Monoclinic Sc3SiSe from first principles

The starting structure is a calculated one from the Alexandria database (agm003727291).

Method
The geometry is from r2SCAN (our DFT code, 500 eV cutoff) under symmetry constraints. Single-point runs followed with the hybrid HSE06 (our DFT code). Values from PBEsol (our DFT code) and the machine-learned potential PET-MAD-S 1.6 follow a separate relaxation.

Computing times, on virtual CPUs of a shared AMD EPYC server
Method | k-points | One run
r2SCAN (our DFT code) | 5×9×5 | 1.8 min on 1 CPU
r2SCAN (VASP) | 5×9×5 | not given
PBEsol (our DFT code) | 5×9×5 | 76 s on 1 CPU
r2SCAN+rVV10 (VASP) | 5×9×5 | not given
mBEEF (VASP) | 5×9×5 | not given
HSE06 (our DFT code) | 5×9×5 | 2.5 min on 8 CPUs
HSE12 (our DFT code) | 5×9×5 | 2.4 min on 8 CPUs
PET-MAD-S 1.6 | n/a | under 1 s on 1 CPU
One run is the wall time to compute the 10-atom cell from scratch, at fixed geometry with those k-points, plus any analysis of its bands, orbitals and charges, which differs between methods.

HSE06 tends to make a metal's bands too wide and its moments too large, so a GGA is often nearer to measurement. The density of states is a broadened average over interpolated bands, and can be 20% or more from the value at the Fermi level itself.

Properties
Property | r2SCAN | HSE06 | PBEsol | PET-MAD-S 1.6
Formation energy (eV/atom) | −1.086 | n/a | −1.014 | −1.075
Volume per atom (Å³) | 21.98 | n/a | 21.15 | 21.93
Bulk modulus (GPa) | n/a | n/a | 77 | 72
Density of states at E_F (states/eV per atom) | 0.91 | 0.65 | 1.01 | n/a
Shear modulus (GPa) | n/a | n/a | 41 | 44
Debye temperature from elasticity (K) | n/a | n/a | 394 | 411
Highest phonon at Γ (cm⁻¹) | n/a | n/a | 312 | 308

It has no band gap in r2SCAN, and the states at the Fermi level are mainly Sc d. It has none in HSE06 or HSE12 either.

Stability
At 0 K, PBEsol finds no imaginary vibration at the zone centre.

Structure
The crystal is monoclinic (P21/m). Its primitive cell in POSCAR format:
Sc3SiSe
1.0
7.6302 0 -0.022
0 3.7834 0
-0.6609 0 7.6146
Si Sc Se
2 6 2
Direct
0.1365 0.75 0.7472
0.8635 0.25 0.2528
0.1092 0.75 0.3698
0.8908 0.25 0.6302
0.617 0.75 0.3312
0.383 0.25 0.6688
0.845 0.75 0.9883
0.155 0.25 0.0117
0.6395 0.75 0.6829
0.3605 0.25 0.3171